Computed properties of TiW2Mo3Co7 (R3m)

This crystal was derived from NbW2Mo3Co7 (R3m; itself made from Mo6Co7 by substitution) by replacing Nb by Ti.

Method
We optimised the atoms and lattice with plane-wave r2SCAN in VASP, keeping the symmetry. For comparison we relaxed it with PBEsol (VASP) and the machine-learned potential PET-OMat-S.

Computing times, on virtual CPUs of a shared Intel Xeon server
Method | k-points | One run
r2SCAN (VASP) | 8×8×8 | 15 min on 16 CPUs
PBEsol (VASP) | 8×8×8 | 3.6 min on 16 CPUs
v2-sregTM (VASP) | 8×8×8 | 19 min on 16 CPUs
PET-OMat-S | n/a | under 1 s on 1 CPU
One run is the wall time to compute the 13-atom cell from scratch, at fixed geometry with those k-points, plus any analysis of its bands, orbitals and charges, which differs between methods.

r2SCAN tends to overstate a metal's moments. The spins were started parallel, and another order may lie lower.

Structure
data_TiW2Mo3Co7
_symmetry_space_group_name_H-M 'R3m'
_symmetry_Int_Tables_number 160
_cell_length_a 4.734
_cell_length_b 4.734
_cell_length_c 25.755
_cell_angle_alpha 90
_cell_angle_beta 90
_cell_angle_gamma 120
loop_
_atom_site_label
_atom_site_fract_x
_atom_site_fract_y
_atom_site_fract_z
Co1 0.3301 0.165 0.2574
Co2 0.3341 0.1671 0.0756
Co3 0 0 0.9995
Ti1 0 0 0.5498
Mo1 0 0 0.8315
Mo2 0 0 0.1651
Mo3 0 0 0.3476
W1 0 0 0.6562
W2 0 0 0.4515

Properties
Property | Method and value
Formation energy (eV/atom) | r2SCAN gives 0.027, PBEsol gives −0.117, PET-OMat-S gives −0.075
Spin moment per atom (μB) | r2SCAN gives 0.76, PBEsol gives 0.10
Volume per atom (Å³) | r2SCAN gives 12.82, PBEsol gives 12.28, PET-OMat-S gives 12.71
Bulk modulus (GPa) | PET-OMat-S gives 219

It has no band gap in r2SCAN, and the states at the Fermi level are mainly Co d and Mo d.

Stability
At 0 K, PET-OMat-S finds no imaginary vibration in a supercell of 52 atoms. In r2SCAN it is unstable against its elements.